UAgAl (P63/mmc)

UAgAl was built from UCuGa (P63/mmc) by replacing Cu by Ag, then replacing Ga by Al.

Our DFT code relaxed the cell in PBEsol, with our DFT code's soft PAW datasets, plane waves to 420 eV, Gaussian smearing of 0.1 eV. That geometry also served for the hybrid HSE06 (our DFT code).

Computing times, on virtual CPUs of a shared AMD EPYC server
Method | k-points | One run
PBEsol (our DFT code) | 9×9×7 | 70 s on 1 CPU
r2SCAN (VASP) | 9×9×7 | not given
SCAN+rVV10 (VASP) | 9×9×7 | not given
HSE06 (our DFT code) | 7×7×6 | 3.2 min on 8 CPUs
One run is the wall time to compute the 6-atom cell from scratch, at fixed geometry with those k-points, plus any analysis of its bands, orbitals and charges, which differs between methods.

PBEsol: This metal's phonons change too much with the k-mesh or smearing to give. In compounds of U, Np and Pu the orbital moment opposes the spin and is usually the larger, so a spin moment doesn't compare with a measured moment. Several 5f metals to which DFT gives moments, such as δ-Pu and UAl2, really have no magnetic order. Spin-orbit coupling is strong in a 5f shell, and a method leaves it out unless its name or settings say otherwise. PBEsol: Without a Hubbard U, the 5f levels lie too near the Fermi level, and PBEsol's volumes for magnetic 5f compounds are typically 4 to 5% below the measured ones. HSE06: A partly filled 5f shell can settle in one of several states, which need not be the lowest, nor the same in every cell. HSE06 tends to make a metal's bands too wide and its moments too large, so a GGA is often nearer to measurement. Bulk UAgAl was computed with parallel spins. At its relaxed geometry under PBEsol, the lower of two antiparallel starts ends within 15 meV per magnetic atom, so the true order is left open.

Property | PBEsol | HSE06
Formation energy (eV/atom) | 0.068 | n/a
Spin moment per atom (μB) | 0.92 | 1.03
Volume per atom (Å³) | 18.85 | n/a
Bulk modulus (GPa) | 107 | n/a

It has no band gap in PBEsol, and the states at the Fermi level are mainly U f. It has none in HSE06 either. r2SCAN in the program VASP disagrees on the formation energy, giving −0.112 eV/atom.

At 0 K, the machine-learned potential SevenNet-l3i5 finds no imaginary vibration in a supercell of 48 atoms. In PBEsol it is unstable against its elements.

The crystal is hexagonal (P63/mmc). Its primitive cell in fractional coordinates:
a, b, c = 4.851, 4.851, 5.55 Å; α, β, γ = 90°, 90°, 120°
Ag 0.6667 0.3333 0.25
Ag 0.3333 0.6667 0.75
Al 0.6667 0.3333 0.75
Al 0.3333 0.6667 0.25
U 0 0 0.5
U 0 0 0